Relaxed structures: Ti2PtS6

In Ti2PtS6 at 6 GPa, every Ti atom was replaced by Zr, Mo, Sn or Hf. Each began in the structure of Ti2PtS6, and the atoms and the lattice relaxed at 6 GPa within its symmetry.

Zr2PtS6 (C2/m), at 6 GPa, relaxed in r2SCAN+D3(BJ):
{"group": "C2/m", "cell": {"a": 12.624, "b": 3.559, "c": 7.799, "beta": 103.3}, "sites": [["Pt", "2a", 0, 0, 0], ["S", "4i", 0.0435, 0.5, 0.8185], ["S", "4i", 0.1358, 0, 0.5462], ["S", "4i", 0.193, 0, 0.1214], ["Zr", "4i", 0.1562, 0.5, 0.3253]]}

Zr2PtS6 (C2/m), at 6 GPa, relaxed in rVV10:
{"group": "C2/m", "cell": {"a": 12.69, "b": 3.6, "c": 7.863, "beta": 102.98}, "sites": [["Pt", "2a", 0, 0, 0], ["S", "4i", 0.0444, 0.5, 0.8152], ["S", "4i", 0.135, 0, 0.5462], ["S", "4i", 0.195, 0, 0.1225], ["Zr", "4i", 0.1561, 0.5, 0.3252]]}

Zr2PtS6 (C2/m), at 6 GPa, relaxed in HSE06+D3(BJ):
{"group": "C2/m", "cell": {"a": 12.421, "b": 3.517, "c": 7.634, "beta": 103.21}, "sites": [["Pt", "2a", 0, 0, 0], ["S", "4i", 0.0465, 0.5, 0.8173], ["S", "4i", 0.1344, 0, 0.5495], ["S", "4i", 0.1949, 0, 0.1202], ["Zr", "4i", 0.1547, 0.5, 0.3247]]}

Mo2PtS6 (C2/m), at 6 GPa, relaxed in r2SCAN+D3(BJ):
{"group": "C2/m", "cell": {"a": 14.752, "b": 3.271, "c": 6.593, "beta": 103.69}, "sites": [["Mo", "4i", 0.1839, 0.5, 0.3801], ["Pt", "2a", 0, 0, 0], ["S", "4i", 0.0107, 0.5, 0.2589], ["S", "4i", 0.1546, 0, 0.6163], ["S", "4i", 0.1648, 0, 0.0955]]}

Mo2PtS6 (C2/m), at 6 GPa, relaxed in rVV10:
{"group": "C2/m", "cell": {"a": 14.947, "b": 3.311, "c": 6.656, "beta": 103.31}, "sites": [["Mo", "4i", 0.1839, 0.5, 0.38], ["Pt", "2a", 0, 0, 0], ["S", "4i", 0.0111, 0.5, 0.2617], ["S", "4i", 0.1546, 0, 0.6179], ["S", "4i", 0.1654, 0, 0.0944]]}

Mo2PtS6 (C2/m), at 6 GPa, relaxed in HSE06+D3(BJ):
{"group": "C2/m", "cell": {"a": 14.515, "b": 3.223, "c": 6.462, "beta": 103.04}, "sites": [["Mo", "4i", 0.1842, 0.5, 0.3804], ["Pt", "2a", 0, 0, 0], ["S", "4i", 0.0109, 0.5, 0.2633], ["S", "4i", 0.1535, 0, 0.62], ["S", "4i", 0.1656, 0, 0.0929]]}

Sn2PtS6 (C2/m), at 6 GPa, relaxed in r2SCAN+D3(BJ):
{"group": "C2/m", "cell": {"a": 14.501, "b": 3.566, "c": 6.859, "beta": 98.98}, "sites": [["Pt", "2a", 0, 0, 0], ["S", "4i", 0.006, 0.5, 0.7728], ["S", "4i", 0.1567, 0, 0.5861], ["S", "4i", 0.1654, 0, 0.0659], ["Sn", "4i", 0.1686, 0.5, 0.3276]]}

Sn2PtS6 (C2/m), at 6 GPa, relaxed in rVV10:
{"group": "C2/m", "cell": {"a": 14.562, "b": 3.633, "c": 6.936, "beta": 97.93}, "sites": [["Pt", "2a", 0, 0, 0], ["S", "4i", 0.0078, 0.5, 0.7723], ["S", "4i", 0.1549, 0, 0.5877], ["S", "4i", 0.1668, 0, 0.0645], ["Sn", "4i", 0.1684, 0.5, 0.3279]]}

Sn2PtS6 (C2/m), at 6 GPa, relaxed in HSE06+D3(BJ):
{"group": "C2/m", "cell": {"a": 14.278, "b": 3.534, "c": 6.742, "beta": 98.39}, "sites": [["Pt", "2a", 0, 0, 0], ["S", "4i", 0.0065, 0.5, 0.7709], ["S", "4i", 0.1556, 0, 0.5875], ["S", "4i", 0.1663, 0, 0.0631], ["Sn", "4i", 0.1689, 0.5, 0.3271]]}

Hf2PtS6 (C2/m), at 6 GPa, relaxed in r2SCAN+D3(BJ):
{"group": "C2/m", "cell": {"a": 14.437, "b": 3.545, "c": 6.913, "beta": 103.15}, "sites": [["Hf", "4i", 0.1639, 0.5, 0.3179], ["Pt", "2a", 0, 0, 0], ["S", "4i", 0.0134, 0.5, 0.774], ["S", "4i", 0.1567, 0, 0.5712], ["S", "4i", 0.1703, 0, 0.0666]]}

Hf2PtS6 (C2/m), at 6 GPa, relaxed in rVV10:
{"group": "C2/m", "cell": {"a": 14.5, "b": 3.59, "c": 6.977, "beta": 102.82}, "sites": [["Hf", "4i", 0.1633, 0.5, 0.3182], ["Pt", "2a", 0, 0, 0], ["S", "4i", 0.0149, 0.5, 0.7718], ["S", "4i", 0.1559, 0, 0.5717], ["S", "4i", 0.172, 0, 0.0679]]}

Hf2PtS6 (C2/m), at 6 GPa, relaxed in HSE06+D3(BJ):
{"group": "C2/m", "cell": {"a": 14.165, "b": 3.516, "c": 6.817, "beta": 102.99}, "sites": [["Hf", "4i", 0.1627, 0.5, 0.3167], ["Pt", "2a", 0, 0, 0], ["S", "4i", 0.0166, 0.5, 0.7745], ["S", "4i", 0.1546, 0, 0.5725], ["S", "4i", 0.172, 0, 0.0638]]}
